PtCu2Zn3 (P4/mmm)

This crystal was modelled from NiAu2Zn3 (P4/mmm) by replacing Ni by Pt, then replacing Au by Cu.

How was it computed?
The DFT code relaxed the cell in r2SCAN, with the DFT code's soft PAW datasets, plane waves to 500 eV, Gaussian smearing of 0.1 eV. A copy was also relaxed with the hybrid HSE06, PBEsol and the machine-learned potential PET-MAD-S 1.6.

Computing times, on virtual CPUs of a shared AMD EPYC server
Method | k-points | One run
r2SCAN | 13×13×4 | 50 s on 1 CPU
PBEsol | 13×13×4 | 36 s on 1 CPU
r2SCAN+SOC | 13×13×4 | 74 s on 2 CPUs
HSE06 | 11×11×3 | 58 s on 4 CPUs
PET-MAD-S 1.6 | n/a | under 1 s on 1 CPU
One run is the wall time to compute the 6-atom cell from scratch, at fixed geometry with those k-points, plus any analysis of its bands, orbitals and charges, which differs between methods.

HSE06 tends to make a metal's bands too wide and its moments too large, so a GGA is often nearer to measurement. The density of states is a broadened average over interpolated bands, and can be 20% or more from the value at the Fermi level itself.

Where are the atoms?
data_PtCu2Zn3
_symmetry_space_group_name_H-M 'P4/mmm'
_symmetry_Int_Tables_number 123
_cell_length_a 2.877
_cell_length_b 2.877
_cell_length_c 9.45
_cell_angle_alpha 90
_cell_angle_beta 90
_cell_angle_gamma 90
loop_
_atom_site_label
_atom_site_fract_x
_atom_site_fract_y
_atom_site_fract_z
Pt1 0 0 0
Zn1 0.5 0.5 0.5
Zn2 0.5 0.5 0.1796
Cu1 0 0 0.3422

What does the calculation predict?
Property | Method and value
Formation energy (eV/atom) | r2SCAN gives −0.262, HSE06 gives −0.307, PBEsol gives −0.240, PET-MAD-S 1.6 gives −0.283
Volume per atom (Å³) | r2SCAN gives 13.03, HSE06 gives 13.44, PBEsol gives 12.90, PET-MAD-S 1.6 gives 13.06
Bulk modulus (GPa) | PBEsol gives 153, PET-MAD-S 1.6 gives 126
Density of states at E_F (states/eV per atom) | r2SCAN gives 0.27, HSE06 gives 0.23, PBEsol gives 0.25
Shear modulus (GPa) | PBEsol gives 49, PET-MAD-S 1.6 gives 38
Debye temperature from elasticity (K) | PBEsol gives 299, PET-MAD-S 1.6 gives 264

It has no band gap in r2SCAN. It has none in HSE06 either.

What is known of its stability?
At 0 K, r2SCAN finds no imaginary vibration at the zone centre, though HSE06 finds almost no stiffness against one strain.